Relaxed structures: Ge

In pure Ge, one Ge atom in 54 was replaced by S or Zn. All runs used one cell of 54 atoms, in which the atoms and the lattice relaxed.

Ge (Fd-3m), relaxed in PBEsol (GPAW):
{"group": "Fd-3m", "origin": 2, "cell": {"a": 5.687}, "sites": [["Ge", "8b", 0.125, 0.125, 0.625]]}

S substituting for Ge in Ge (Fd-3m), 1 in 54, relaxed in PBEsol (GPAW):
{"group": "F-43m", "cell": {"a": 17.097}, "sites": [["Ge", "4b", 0, 0, 0.5], ["Ge", "16e", 0.0832, 0.0832, 0.4168], ["Ge", "16e", 0.0835, 0.0835, 0.0835], ["Ge", "16e", 0.1648, 0.1648, 0.8352], ["Ge", "16e", 0.1667, 0.1667, 0.1667], ["Ge", "24f", 0, 0, 0.1659], ["Ge", "24g", 0.0836, 0.25, 0.25], ["Ge", "48h", 0.0006, 0.1667, 0.3333], ["Ge", "48h", 0.0831, 0.0831, 0.7489], ["S", "4d", 0.25, 0.25, 0.75]]}

S substituting for Ge in Ge (Fd-3m), 1 in 54, relaxed in r2SCAN (GPAW):
{"group": "F-43m", "cell": {"a": 17.078}, "sites": [["Ge", "4b", 0, 0, 0.5], ["Ge", "16e", 0.0832, 0.0832, 0.4168], ["Ge", "16e", 0.0834, 0.0834, 0.0834], ["Ge", "16e", 0.1646, 0.1646, 0.8354], ["Ge", "16e", 0.1667, 0.1667, 0.1667], ["Ge", "24f", 0, 0, 0.1662], ["Ge", "24g", 0.0835, 0.25, 0.25], ["Ge", "48h", 0.0004, 0.1667, 0.3333], ["Ge", "48h", 0.0831, 0.0831, 0.7492], ["S", "4d", 0.25, 0.25, 0.75]]}

Zn substituting for Ge in Ge (Fd-3m), 1 in 54, relaxed in PBEsol (GPAW):
{"group": "F-43m", "cell": {"a": 17.046}, "sites": [["Ge", "4b", 0, 0, 0.5], ["Ge", "16e", 0.0832, 0.0832, 0.0832], ["Ge", "16e", 0.0834, 0.0834, 0.4166], ["Ge", "16e", 0.1667, 0.1667, 0.1667], ["Ge", "16e", 0.1691, 0.1691, 0.8309], ["Ge", "24f", 0, 0, 0.1671], ["Ge", "24g", 0.0828, 0.25, 0.25], ["Ge", "48h", 0.0008, 0.1666, 0.6666], ["Ge", "48h", 0.0841, 0.0841, 0.7515], ["Zn", "4d", 0.25, 0.25, 0.75]]}

Zn substituting for Ge in Ge (Fd-3m), 1 in 54, relaxed in r2SCAN (GPAW):
{"group": "F-43m", "cell": {"a": 17.03}, "sites": [["Ge", "4b", 0, 0, 0.5], ["Ge", "16e", 0.0832, 0.0832, 0.0832], ["Ge", "16e", 0.0834, 0.0834, 0.4166], ["Ge", "16e", 0.1667, 0.1667, 0.1667], ["Ge", "16e", 0.1688, 0.1688, 0.8312], ["Ge", "24f", 0, 0, 0.167], ["Ge", "24g", 0.0829, 0.25, 0.25], ["Ge", "48h", 0.0007, 0.1666, 0.6666], ["Ge", "48h", 0.084, 0.084, 0.7513], ["Zn", "4d", 0.25, 0.25, 0.75]]}
